Relaxed structures: Cs2PdBi2

Films of Cs2PdBi2 with (010) faces were cut to different thicknesses. Each has the bulk's composition, and bare surfaces. The in-plane lattice was held at the bulk's, and all atoms relaxed.

Cs2PdBi2 (Cmcm), relaxed in r2SCAN+D3(BJ):
{"group": "Cmcm", "cell": {"a": 7.642, "b": 15.168, "c": 6.946}, "sites": [["Bi", "8g", 0.1933, 0.1015, 0.25], ["Cs", "4c", 0, 0.1941, 0.75], ["Cs", "4c", 0, 0.3926, 0.25], ["Pd", "4a", 0, 0, 0]]}

The (010) surface of Cs2PdBi2 (Cmcm), 7.6 Å film, relaxed in HSE06:
10
Lattice="7.0502 0 0 0 7.8854 0 0 0 18.8356" pbc="T T F"
Cs 1.763 3.943 6.486
Bi 5.288 2.479 7.858
Bi 5.288 5.407 7.858
Cs 1.763 0 8.019
Pd 0 3.943 9.418
Pd 3.525 3.943 9.418
Cs 5.288 0 10.816
Bi 1.763 2.479 10.978
Bi 1.763 5.407 10.978
Cs 5.288 3.943 12.35

The (010) surface of Cs2PdBi2 (Cmcm), 7.6 Å film, relaxed in PBEsol:
10
Lattice="6.8909 0 0 0 7.5911 0 0 0 18.8356" pbc="T T F"
Cs 1.723 3.796 6.527
Bi 5.168 2.317 7.853
Bi 5.168 5.275 7.853
Cs 1.723 0 7.993
Pd 0 3.796 9.418
Pd 3.445 3.796 9.418
Cs 5.168 0 10.842
Bi 1.723 2.317 10.983
Bi 1.723 5.275 10.983
Cs 5.168 3.796 12.308

The (010) surface of Cs2PdBi2 (Cmcm), 7.6 Å film, relaxed in r2SCAN:
10
Lattice="7.0305 0 0 0 7.8009 0 0 0 18.8356" pbc="T T F"
Cs 1.758 3.9 6.489
Bi 5.273 2.425 7.851
Bi 5.273 5.376 7.851
Cs 1.758 0 7.993
Pd 0 3.9 9.418
Pd 3.515 3.9 9.418
Cs 5.273 0 10.843
Bi 1.758 2.425 10.985
Bi 1.758 5.376 10.985
Cs 5.273 3.9 12.346

The (010) surface of Cs2PdBi2 (Cmcm), 7.6 Å film, relaxed in r2SCAN+D3(BJ):
10
Lattice="6.9469 0 0 0 7.6428 0 0 0 18.8356" pbc="T T F"
Cs 1.737 3.821 6.453
Bi 5.21 2.345 7.834
Bi 5.21 5.298 7.834
Cs 1.737 0 7.967
Pd 0 3.821 9.418
Pd 3.473 3.821 9.418
Cs 5.21 0 10.869
Bi 1.737 2.345 11.001
Bi 1.737 5.298 11.001
Cs 5.21 3.821 12.382

The (010) surface of Cs2PdBi2 (Cmcm), 15.1 Å film, relaxed in HSE06:
20
Lattice="7.0502 0 0 0 7.8854 0 0 0 26.3863" pbc="T T F"
Cs 1.763 3.943 6.437
Bi 5.288 2.476 7.838
Bi 5.288 5.41 7.838
Cs 1.763 0 7.991
Pd 0.01 3.943 9.367
Pd 3.515 3.943 9.367
Bi 1.763 2.477 10.917
Bi 1.763 5.408 10.917
Cs 5.288 0 10.998
Cs 5.288 3.943 12.343
Cs 1.763 0 14.044
Cs 1.763 3.943 15.388
Bi 5.288 1.466 15.469
Bi 5.288 6.42 15.469
Pd 3.535 0 17.02
Pd 7.041 0 17.02
Cs 5.288 3.943 18.395
Bi 1.763 1.467 18.548
Bi 1.763 6.419 18.548
Cs 5.288 0 19.949

The (010) surface of Cs2PdBi2 (Cmcm), 15.1 Å film, relaxed in PBEsol:
20
Lattice="6.8909 0 0 0 7.5911 0 0 0 26.3863" pbc="T T F"
Cs 1.723 3.796 6.503
Bi 5.168 2.312 7.884
Bi 5.168 5.279 7.884
Cs 1.723 0 8.01
Pd 0.029 3.796 9.395
Pd 3.417 3.796 9.395
Bi 1.723 2.314 10.969
Bi 1.723 5.277 10.969
Cs 5.168 0 11.06
Cs 5.168 3.796 12.313
Cs 1.723 0 14.074
Cs 1.723 3.796 15.327
Bi 5.168 1.482 15.417
Bi 5.168 6.109 15.417
Pd 3.474 0 16.992
Pd 6.862 0 16.992
Cs 5.168 3.796 18.376
Bi 1.723 1.484 18.503
Bi 1.723 6.107 18.503
Cs 5.168 0 19.883

The (010) surface of Cs2PdBi2 (Cmcm), 15.1 Å film, relaxed in r2SCAN:
20
Lattice="7.0305 0 0 0 7.8009 0 0 0 26.3863" pbc="T T F"
Cs 1.758 3.9 6.433
Bi 5.273 2.422 7.84
Bi 5.273 5.379 7.84
Cs 1.758 0 7.972
Pd 0.022 3.9 9.362
Pd 3.493 3.9 9.362
Bi 1.758 2.424 10.934
Bi 1.758 5.377 10.934
Cs 5.273 0 11.033
Cs 5.273 3.9 12.314
Cs 1.758 0 14.072
Cs 1.758 3.9 15.353
Bi 5.273 1.477 15.452
Bi 5.273 6.324 15.452
Pd 3.537 0 17.024
Pd 7.009 0 17.024
Cs 5.273 3.9 18.414
Bi 1.758 1.479 18.546
Bi 1.758 6.322 18.546
Cs 5.273 0 19.953

The (010) surface of Cs2PdBi2 (Cmcm), 15.1 Å film, relaxed in r2SCAN+D3(BJ):
20
Lattice="6.9469 0 0 0 7.6428 0 0 0 26.3863" pbc="T T F"
Cs 1.737 3.821 6.408
Bi 5.21 2.34 7.84
Bi 5.21 5.302 7.84
Cs 1.737 0 7.966
Pd 0.029 3.821 9.367
Pd 3.444 3.821 9.367
Bi 1.737 2.345 10.961
Bi 1.737 5.298 10.961
Cs 5.21 0 11.068
Cs 5.21 3.821 12.317
Cs 1.737 0 14.069
Cs 1.737 3.821 15.318
Bi 5.21 1.477 15.426
Bi 5.21 6.166 15.426
Pd 3.503 0 17.019
Pd 6.918 0 17.019
Cs 5.21 3.821 18.421
Bi 1.737 1.481 18.546
Bi 1.737 6.162 18.546
Cs 5.21 0 19.978

The (010) surface of Cs2PdBi2 (Cmcm), 22.7 Å film, relaxed in HSE06:
30
Lattice="7.0502 0 0 0 7.8854 0 0 0 33.9369" pbc="T T F"
Cs 1.763 3.943 6.384
Bi 5.288 2.476 7.784
Bi 5.288 5.409 7.784
Cs 1.763 0 7.934
Pd 0.008 3.943 9.316
Pd 3.517 3.943 9.316
Cs 5.288 0 10.937
Bi 1.763 2.476 10.864
Bi 1.763 5.409 10.864
Cs 5.288 3.943 12.3
Cs 1.763 0 13.99
Bi 5.288 1.468 15.448
Cs 1.763 3.943 15.37
Bi 5.288 6.417 15.448
Pd 0 0 16.968
Pd 3.525 0 16.968
Bi 1.763 1.468 18.489
Bi 1.763 6.417 18.489
Cs 5.288 3.943 18.567
Cs 5.288 0 19.947
Cs 1.763 3.943 21.637
Cs 1.763 0 23
Bi 5.288 2.476 23.073
Bi 5.288 5.409 23.073
Pd 3.533 3.943 24.621
Pd 7.042 3.943 24.621
Cs 5.288 0 26.003
Bi 1.763 2.476 26.153
Bi 1.763 5.409 26.153
Cs 5.288 3.943 27.553

The (010) surface of Cs2PdBi2 (Cmcm), 22.7 Å film, relaxed in PBEsol:
30
Lattice="6.8909 0 0 0 7.5911 0 0 0 33.9369" pbc="T T F"
Cs 1.723 3.796 6.5
Bi 5.168 2.312 7.876
Bi 5.168 5.279 7.876
Cs 1.723 0 8.001
Pd 0.026 3.796 9.39
Pd 3.419 3.796 9.39
Cs 5.168 0 11.045
Bi 1.723 2.314 10.961
Bi 1.723 5.277 10.961
Cs 5.168 3.796 12.318
Cs 1.723 0 14.057
Bi 5.168 1.486 15.447
Cs 1.723 3.796 15.354
Bi 5.168 6.105 15.447
Pd 0 0 16.968
Pd 3.445 0 16.968
Bi 1.723 1.486 18.49
Bi 1.723 6.105 18.49
Cs 5.168 3.796 18.583
Cs 5.168 0 19.88
Cs 1.723 3.796 21.619
Cs 1.723 0 22.892
Bi 5.168 2.314 22.976
Bi 5.168 5.277 22.976
Pd 3.472 3.796 24.547
Pd 6.865 3.796 24.547
Cs 5.168 0 25.936
Bi 1.723 2.312 26.061
Bi 1.723 5.279 26.061
Cs 5.168 3.796 27.437

The (010) surface of Cs2PdBi2 (Cmcm), 22.7 Å film, relaxed in r2SCAN:
30
Lattice="7.0305 0 0 0 7.8009 0 0 0 33.9369" pbc="T T F"
Cs 1.758 3.9 6.407
Bi 5.273 2.422 7.81
Bi 5.273 5.379 7.81
Cs 1.758 0 7.943
Pd 0.02 3.9 9.333
Pd 3.495 3.9 9.333
Bi 1.758 2.425 10.903
Bi 1.758 5.376 10.903
Cs 5.273 0 10.998
Cs 5.273 3.9 12.292
Cs 1.758 0 14.026
Cs 1.758 3.9 15.344
Bi 5.273 1.48 15.442
Bi 5.273 6.321 15.442
Pd 0 0 16.968
Pd 3.515 0 16.968
Bi 1.758 1.48 18.495
Bi 1.758 6.321 18.495
Cs 5.273 3.9 18.593
Cs 5.273 0 19.911
Cs 1.758 3.9 21.645
Cs 1.758 0 22.939
Bi 5.273 2.425 23.034
Bi 5.273 5.376 23.034
Pd 3.535 3.9 24.604
Pd 7.011 3.9 24.604
Cs 5.273 0 25.994
Bi 1.758 2.422 26.127
Bi 1.758 5.379 26.127
Cs 5.273 3.9 27.53

The (010) surface of Cs2PdBi2 (Cmcm), 22.7 Å film, relaxed in r2SCAN+D3(BJ):
30
Lattice="6.9469 0 0 0 7.6428 0 0 0 33.9369" pbc="T T F"
Cs 1.737 3.821 6.392
Bi 5.21 2.34 7.821
Bi 5.21 5.302 7.821
Cs 1.737 0 7.947
Pd 0.027 3.821 9.35
Pd 3.447 3.821 9.35
Bi 1.737 2.346 10.94
Bi 1.737 5.297 10.94
Cs 5.21 0 11.046
Cs 5.21 3.821 12.311
Cs 1.737 0 14.034
Cs 1.737 3.821 15.329
Bi 5.21 1.481 15.431
Bi 5.21 6.162 15.431
Pd 0 0 16.968
Pd 3.473 0 16.968
Bi 1.737 1.481 18.506
Bi 1.737 6.162 18.506
Cs 5.21 3.821 18.608
Cs 5.21 0 19.903
Cs 1.737 3.821 21.626
Cs 1.737 0 22.891
Bi 5.21 2.346 22.997
Bi 5.21 5.297 22.997
Pd 3.5 3.821 24.587
Pd 6.92 3.821 24.587
Cs 5.21 0 25.99
Bi 1.737 2.34 26.116
Bi 1.737 5.302 26.116
Cs 5.21 3.821 27.545
